Computed properties of MgHgIn2F10 (P-1)

This crystal was modelled from ZnInF5 (C2/c) by replacing 50% of the Zn by Hg in an ordered pattern, then replacing Zn by Mg.

Our DFT code relaxed the cell in PBEsol, with our DFT code's soft PAW datasets, plane waves to 420 eV, Gaussian smearing of 0.02 eV. That geometry also served for the hybrid HSE06 (our DFT code). A copy was also relaxed with the machine-learned potential SevenNet-0.

Computing times, on virtual CPUs of a shared AMD EPYC server
Method | k-points | One run
PBEsol (our DFT code) | 5×5×3 | 47 s on 1 CPU
r2SCAN (our DFT code) | 5×5×3 | 43 s on 1 CPU
DD-r2SCANH (VASP) | 3×3×2 | not given
HSE06 (our DFT code) | 3×3×2 | 50 s on 1 CPU
SevenNet-0 | n/a | under 1 s on 1 CPU
One run is the wall time to compute the 14-atom cell from scratch, at fixed geometry with those k-points, plus any analysis of its bands, orbitals and charges, which differs between methods. One run of DD-r2SCANH (VASP) leaves out the run for its permittivity. Semilocal runs correct the energies, forces and stresses of HSE06 (our DFT code) for a coarse k-mesh, and a single run's time leaves them out.

Spin-orbit coupling is left out of the properties listed below, though the crystal holds Hg. The HSE06 k-mesh is coarse, which can put its gap about 0.05 eV off.

Method | Band gap (eV) | Formation energy (eV/atom) | Volume per atom (Å³) | Bulk modulus (GPa)
PBEsol | 2.47 | −2.432 | 14.52 | 34
HSE06 | 4.49 | n/a | n/a | n/a
SevenNet-0 | n/a | −2.414 | 15.46 | 27

In PBEsol the gap is nearly direct; the valence edge is mainly F p and Hg d; the conduction edge is mainly Hg s and In s. The hybrid DD-r2SCANH in the program VASP disagrees on the band gap, giving 7.45 eV. Local-orbital PBEsol in the program SIESTA has no result, as its relaxation didn't settle in 14 steps.

At 0 K, PBEsol finds a vibration that is very soft or unstable.

The crystal is triclinic (P-1). Its primitive cell in POSCAR format:
MgHgIn2F10
1.0
4.5377 -3.5518 -0.2193
4.1557 3.0405 0.0479
-3.1162 0.4501 7.1904
F Hg Mg In
10 1 1 2
Direct
0.8488 0.1398 0.261
0.1512 0.8602 0.739
0.718 0.4143 0.9606
0.282 0.5857 0.0394
0.7055 0.309 0.5553
0.2945 0.691 0.4447
0.2275 0.2668 0.61
0.7725 0.7332 0.39
0.6605 0.857 0.7923
0.3395 0.143 0.2077
0 0 0
0 0 0.5
0.5352 0.4597 0.2797
0.4648 0.5403 0.7203